TaNbNiAl (F-43m)

This crystal was modelled from TaMoNiAl (I-4m2; itself made from TaAl3 by substitution) by replacing Mo by Nb.

The geometry is from r2SCAN (VASP, 450 eV cutoff) under symmetry constraints. Single-point runs followed with the hybrid HSE06 (VASP) and RPA@r2SCAN (VASP). Values from PBEsol (VASP) follow a separate relaxation.

Computing times, on virtual CPUs of a shared Intel Xeon server
Method | k-points | One run
r2SCAN (VASP) | 11×11×11 | 3.1 min on 1 CPU
PBEsol (VASP) | 11×11×11 | 33 s on 1 CPU
rMS-RPBEl (VASP) | 11×11×11 | 5.6 min on 1 CPU
r2SCAN+rVV10 (VASP) | 11×11×11 | 3.4 min on 2 CPUs
HSE06 (VASP) | 10×10×10 | 15 min on 16 CPUs
RPA@r2SCAN (VASP) | n/a | 76 min on 8 CPUs
One run is the wall time to compute the 4-atom cell from scratch, at fixed geometry with those k-points, plus any analysis of its bands, orbitals and charges, which differs between methods. HSE06 (VASP) takes its exact exchange from every second k-point along each axis. The RPA's time for a cell covers about twenty starts of its program, on the primitive cell and several k-meshes, which count as one run.

The properties listed below are for a state with no moment on Ni. The RPA's numerical error is about 5 meV per atom in a crystal with a clear gap and 15 in one without, or at times three times that, so it doesn't resolve smaller differences. Its formation energies count from magnetic elements whose own energies can be 0.1 to 0.2 eV per atom off. HSE06 tends to make a metal's bands too wide and its moments too large, so a GGA is often nearer to measurement. The density of states is a broadened average over interpolated bands, and can be 20% or more from the value at the Fermi level itself.

The crystal is cubic (F-43m). Its primitive cell in POSCAR format:
TaNbNiAl
1.0
0 0 4.435
0 4.435 0
-3.136 -2.2175 -2.2175
Al Ni Nb Ta
1 1 1 1
Direct
0.5 0.5 0
0.25 0.75 0.5
0.75 0.25 0.5
0 0 0

Property | Method and value
Formation energy (eV/atom) | r2SCAN gives 0.047, PBEsol gives 0.051, RPA@r2SCAN gives 0.054
Volume per atom (Å³) | r2SCAN gives 15.42, PBEsol gives 15.15
Bulk modulus (GPa) | r2SCAN gives 164, PBEsol gives 169
Density of states at E_F (states/eV per atom) | r2SCAN gives 1.43, HSE06 gives 1.18, PBEsol gives 1.45
Shear modulus (GPa) | r2SCAN gives 23, PBEsol gives 24
Debye temperature from elasticity (K) | r2SCAN gives 208, PBEsol gives 212

It has no band gap in r2SCAN, and the states at the Fermi level are mainly Nb d, Ni d and Ta d. It has none in HSE06 either.

At 0 K, PBEsol finds no imaginary vibration at the zone centre, though the machine-learned potential PET-OMat-S finds a vibration that is very soft or unstable. In r2SCAN it is unstable against its elements.